Relaxed structures: K2NaSbO4

In K2NaSbO4, every Sb atom was replaced by P or Nb. Each began in the structure of K2NaSbO4, and the atoms and the lattice relaxed within its symmetry.

K2NaSbO4 (I-4), relaxed in LDA (SIESTA) (doubtful: it relaxed to a cell whose proportions differ from the given one's by over 8%):
{"group": "I-4", "cell": {"a": 6.132, "c": 7.174}, "sites": [["K", "2a", 0, 0, 0], ["K", "2d", 0, 0.5, 0.75], ["Na", "2b", 0, 0, 0.5], ["O", "8g", 0.1644, 0.7035, 0.394], ["Sb", "2c", 0, 0.5, 0.25]]}

K2NaPO4 (I-4), unstable to distortion according to a learned potential, relaxed in r2SCAN (GPAW):
{"group": "I-4", "cell": {"a": 5.938, "c": 7.04}, "sites": [["K", "2a", 0, 0, 0], ["K", "2d", 0, 0.5, 0.75], ["Na", "2b", 0, 0, 0.5], ["O", "8g", 0.1251, 0.6763, 0.3755], ["P", "2c", 0, 0.5, 0.25]]}

K2NaPO4 (I-4), unstable to distortion according to a learned potential, relaxed in LDA (SIESTA):
{"group": "I-4", "cell": {"a": 5.839, "c": 6.785}, "sites": [["K", "2a", 0, 0, 0], ["K", "2d", 0, 0.5, 0.75], ["Na", "2b", 0, 0, 0.5], ["O", "8g", 0.13, 0.677, 0.3798], ["P", "2c", 0, 0.5, 0.25]]}

K2NaPO4 (I-4), held on the lattice of K2NaSbO4, relaxed in PBEsol (VASP) (doubtful):
{"group": "I-4", "cell": {"a": 6.136, "c": 7.793}, "sites": [["K", "2a", 0, 0, 0], ["K", "2d", 0, 0.5, 0.75], ["Na", "2b", 0, 0, 0.5], ["O", "8g", 0.1203, 0.6723, 0.3655], ["P", "2c", 0, 0.5, 0.25]]}

K2NaPO4 (I-4), held on the lattice of K2NaSbO4, relaxed in r2SCAN (GPAW):
{"group": "I-4", "cell": {"a": 6.18, "c": 7.572}, "sites": [["K", "2a", 0, 0, 0], ["K", "2d", 0, 0.5, 0.75], ["Na", "2b", 0, 0, 0.5], ["O", "8g", 0.1172, 0.672, 0.3688], ["P", "2c", 0, 0.5, 0.25]]}

K2NaPO4 (I-4), held on the lattice of K2NaSbO4, relaxed in LDA (SIESTA) (doubtful: it relaxed to a cell whose proportions differ from the given one's by over 8%):
{"group": "I-4", "cell": {"a": 6.132, "c": 7.174}, "sites": [["K", "2a", 0, 0, 0], ["K", "2d", 0, 0.5, 0.75], ["Na", "2b", 0, 0, 0.5], ["O", "8g", 0.1216, 0.6706, 0.3757], ["P", "2c", 0, 0.5, 0.25]]}
